Triclinic Na4CrO4 from first principles

The starting structure is Materials Project mp-18884.

Method
VASP relaxed the atoms and the lattice in PBE+U, with PBE PAW potentials (O, Na_pv, Cr_pv), a 520 eV cutoff, Gaussian smearing of 0.05 eV, U = 3.7 eV on Cr d and 5×4×3 k-points along the computed cell's own vectors. r2SCAN was run once at that geometry, with no U, from the same starting spins. Its potential for Cr has the 3p shell in the core. The spins are collinear and spin–orbit coupling is left out, so no moment has an orbital part. An atom's moment is the part within a sphere round it, so the atoms' moments needn't add up to the cell's. In a test, such moments on V to Ni lay typically 0.2 to 0.4 μB from measured ordered moments. In a test, a search of spin orders like the one below ended with antiparallel spins for three in four known antiferromagnets, and with parallel ones for seven in eight ferromagnets.

Computing times, on virtual CPUs of a shared Intel Xeon server
Method | k-points | Work | Runs | Total CPU time
PBE+U (VASP) | 5×4×3 | 1 cell of 18 atoms, relaxed | 3 | 49 min
r2SCAN (VASP) | 5×4×3 | 1 cell of 18 atoms, fixed geometry | 1 | 37 min
A total includes any relaxation, mostly from another method's geometry, and further runs for band edges, spin states, other properties or references, whose cells and meshes can differ.

The PBE+U formation energy is against the pure elements, each relaxed by the same method but with no U on Cr. It includes the fitted corrections of Wang et al. (2021) that the Materials Project uses: −0.687 eV for each O and −1.999 eV for each Cr. In a test on known compounds, such values lay typically 0.05 eV per atom from measured enthalpies, and over 0.18 in one case of ten. It doesn't show whether the crystal is stable against other compounds.

Structure
The crystal is triclinic (P-1). Its 18-atom cell in extended XYZ format, in Å:
18
Lattice="5.7509 -0.0071 -0.0014 2.1204 5.364 -0.0143 2.7908 0.2894 8.2734" pbc="T T T"
O 9.286 4.789 7.696
O 7.855 5.396 5.158
O 2.807 0.25 3.1
O 3.631 2.578 1.617
O 7.031 3.068 6.64
O 3.839 3.024 5.271
O 1.376 0.857 0.562
O 6.823 2.622 2.986
Na 7.638 1.476 4.963
Na 4.766 1.541 3.576
Na 5.57 3.959 1.505
Na 5.755 4.333 8.17
Na 4.907 1.313 0.087
Na 5.896 4.105 4.681
Na 3.024 4.171 3.295
Na 5.092 1.687 6.753
Cr 8.493 4.083 6.259
Cr 2.169 1.563 1.999

Spin moments in μB, in the same order of atoms:
PBE+U: −0.02 0.00 0.00 −0.01 −0.01 −0.01 −0.02 −0.01 0.00 0.00 0.00 0.00 0.00 0.00 0.00 0.00 1.97 1.97
r2SCAN: 0.00 0.02 0.02 0.02 0.02 0.02 0.00 0.02 0.00 0.00 0.00 0.00 0.00 0.00 0.00 0.00 1.85 1.85

Results
Property | Method and value
Net spin moment of the 18-atom cell | PBE+U gives 4.00 μB, r2SCAN gives 3.99 μB
Formation energy | PBE+U gives −1.914 eV/atom
Volume | PBE+U gives 14.19 Å³ per atom

In PBE+U the state given has parallel spins, and a gap at the computed k-points. Its spins started with sizes of 4 μB on Cr. The crystal was first relaxed from a start with parallel spins, and one other pattern of signs was then tried at that geometry. The first state is the one given. The other had antiparallel spins that cancel, and lay within 1 meV per atom of Cr of it, above or below. So small a difference leaves the true order open. The relaxation kept the symmetry of the atoms and their starting spins. Any distortions of under 0.02 Å were then averaged out.